Ba4Sn3Ge9 (Cm)

This crystal was built from BaGe3 (I4/mmm) by replacing 25% of the Ge by Sn in an ordered pattern.

Method
The DFT code relaxed the cell in r2SCAN, with the DFT code's soft PAW datasets, plane waves to 500 eV, Gaussian smearing of 0.1 eV. A copy was also relaxed with PBEsol and the machine-learned potential MACE-MPA-0.

Computing times, on virtual CPUs of a shared Intel Xeon server
Method | k-points | One run
r2SCAN | 5×5×5 | 2.9 min on 4 CPUs
PBEsol | 5×5×5 | 6.1 min on 1 CPU
r2SCAN+SOC | 5×5×5 | 4.5 min on 6 CPUs
MACE-MPA-0 | n/a | under 1 s on 1 CPU
One run is the wall time to compute the 16-atom cell from scratch, at fixed geometry with those k-points, plus any analysis of its bands, orbitals and charges, which differs between methods.

The density of states is a broadened average over interpolated bands, and can be 20% or more from the value at the Fermi level itself.

Structure
The crystal is monoclinic (Cm). Its primitive cell in POSCAR format:
Ba4Sn3Ge9
1.0
-3.9639 4.0666 6.5111
4.0666 -3.9639 6.5111
4.0271 4.0271 -6.4486
Ge Sn Ba
9 3 4
Direct
0.9952 0.3432 0.3453
0.9834 0.6515 0.6431
0.3432 0.9952 0.3453
0.6515 0.9834 0.6431
0.6053 0.6053 0.4043
0.448 0.8005 0.0209
0.1973 0.1973 0.6171
0.7637 0.7637 0.3285
0.8005 0.448 0.0209
0.4281 0.4281 0.6628
0.5794 0.2174 0.9845
0.2174 0.5794 0.9845
0.7466 0.2452 0.4992
0.2452 0.7466 0.4992
0.1581 0.1581 0.9904
0.8371 0.8371 0.011

Stability
At 0 K, PBEsol finds no imaginary vibration at the zone centre.

Properties
Property | r2SCAN | PBEsol | MACE-MPA-0
Formation energy (eV/atom) | −0.360 | −0.414 | −0.334
Volume per atom (Å³) | 26.65 | 25.19 | 27.05
Bulk modulus (GPa) | 40 | 47 | 41
Density of states within 0.4 eV of E_F (states/eV per atom) | 0.39 | 0.43 | n/a
Shear modulus (GPa) | 28 | 30 | 19

It has no band gap in r2SCAN.